Crystal record: Ba2Mg6Si2Ge (Imm2)

Ba2Mg6Si2Ge was built from Ba2Mg6Ge3 (P-62m) by replacing 66.7% of the Ge by Si in an ordered pattern, then rearranging the Si and Ge atoms into a pattern of space group Imm2.

How was it computed?
We optimised the atoms and lattice with plane-wave r2SCAN in VASP, keeping the symmetry. We then ran the hybrid HSE06 (VASP) on the result. For comparison we relaxed it with PBEsol (VASP) and the machine-learned potential PET-OMat-S.

Computing times, on virtual CPUs of a shared Intel Xeon server
Method | k-points | One run
r2SCAN (VASP) | 4×4×4 | 3.1 min on 16 CPUs
PBEsol (VASP) | 4×4×4 | 3.1 min on 6 CPUs
r2SCAN-L (VASP) | 4×4×4 | 20 min on 6 CPUs
HSE06 (VASP) | 4×4×4 | 26 min on 16 CPUs
PET-OMat-S | n/a | under 1 s on 1 CPU
One run is the wall time to compute the 22-atom cell from scratch, at fixed geometry with those k-points, plus any analysis of its bands, orbitals and charges, which differs between methods. HSE06 (VASP) takes its exact exchange from every second k-point along each axis.

HSE06 tends to make a metal's bands too wide and its moments too large, so a GGA is often nearer to measurement. The density of states is a broadened average over interpolated bands, and can be 20% or more from the value at the Fermi level itself. The k-mesh alone can make changes of about 3% in the density of states, so its trend here is hardly resolved.

Where are the atoms?
Orthorhombic, Imm2 (No. 44), with a = 9.219 Å, b = 14.662 Å, c = 8.462 Å
Mg 8e (0.251, 0.3987, 0.149), 4c (0.250, 0, 0.954), 4d (0, 0.3517, 0.400), 4d (0, 0.1468, 0.897), 2a (0, 0, 0.453), 2b (1/2, 0, 0.452)
Si 4d (0, 0.1823, 0.568), 2a (0, 0, 0.115), 2b (1/2, 0, 0.115)
Ge 4d (0, 0.3166, 0.067)
Ba 8e (0.250, 0.1667, 0.250)

What does the calculation predict?
Property | r2SCAN | HSE06 | PBEsol | PET-OMat-S
Formation energy (eV/atom) | −0.316 | n/a | −0.290 | −0.264
Volume per atom (Å³) | 25.99 | n/a | 25.34 | 26.24
Bulk modulus (GPa) | n/a | n/a | n/a | 40
Density of states within 0.4 eV of E_F (states/eV per atom) | 0.36 | 0.30 | 0.40 | n/a

It has no band gap in r2SCAN. It has none in HSE06 either.

What is known of its stability?
At 0 K, PET-OMat-S finds no imaginary vibration in a supercell of 44 atoms.